Relaxed structures: CdTiPAs

Biaxial strain was applied to CdTiPAs in the (0001) plane. Positive strain is tensile. Indices refer to the conventional cell of the ordered crystal (R3m). The atoms and the rest of the lattice relaxed, so that the only stress is the imposed one.

CdTiPAs (R3m), relaxed in PBEsol (GPAW):
{"group": "R3m", "cell": {"a": 4.197, "c": 18.937}, "sites": [["As", "3a", 0, 0, 0.1345], ["Cd", "3a", 0, 0, 0.9912], ["P", "3a", 0, 0, 0.622], ["Ti", "3a", 0, 0, 0.5023]]}

CdTiPAs (R3m), -2% biaxial strain in the (0001) plane, relaxed in PBEsol (GPAW):
{"group": "R3m", "cell": {"a": 4.113, "c": 19.516}, "sites": [["As", "3a", 0, 0, 0.8686], ["Cd", "3a", 0, 0, 0.0064], ["P", "3a", 0, 0, 0.3795], ["Ti", "3a", 0, 0, 0.4955]]}

CdTiPAs (R3m), -1% biaxial strain in the (0001) plane, relaxed in PBEsol (GPAW):
{"group": "R3m", "cell": {"a": 4.155, "c": 19.227}, "sites": [["As", "3a", 0, 0, 0.8671], ["Cd", "3a", 0, 0, 0.0077], ["P", "3a", 0, 0, 0.3787], ["Ti", "3a", 0, 0, 0.4965]]}

CdTiPAs (R3m), +1% biaxial strain in the (0001) plane, relaxed in PBEsol (GPAW):
{"group": "R3m", "cell": {"a": 4.239, "c": 18.639}, "sites": [["As", "3a", 0, 0, 0.8638], ["Cd", "3a", 0, 0, 0.01], ["P", "3a", 0, 0, 0.3773], ["Ti", "3a", 0, 0, 0.4989]]}

CdTiPAs (R3m), +2% biaxial strain in the (0001) plane, relaxed in PBEsol (GPAW):
{"group": "R3m", "cell": {"a": 4.281, "c": 18.348}, "sites": [["As", "3a", 0, 0, 0.138], ["Cd", "3a", 0, 0, 0.9891], ["P", "3a", 0, 0, 0.6233], ["Ti", "3a", 0, 0, 0.4996]]}

CdTiPAs (R3m), +2% biaxial strain in the (0001) plane, other dimensions held, relaxed in PBEsol (GPAW):
{"group": "R3m", "cell": {"a": 4.281, "c": 18.934}, "sites": [["As", "3a", 0, 0, 0.1362], ["Cd", "3a", 0, 0, 0.9904], ["P", "3a", 0, 0, 0.6218], ["Ti", "3a", 0, 0, 0.5016]]}
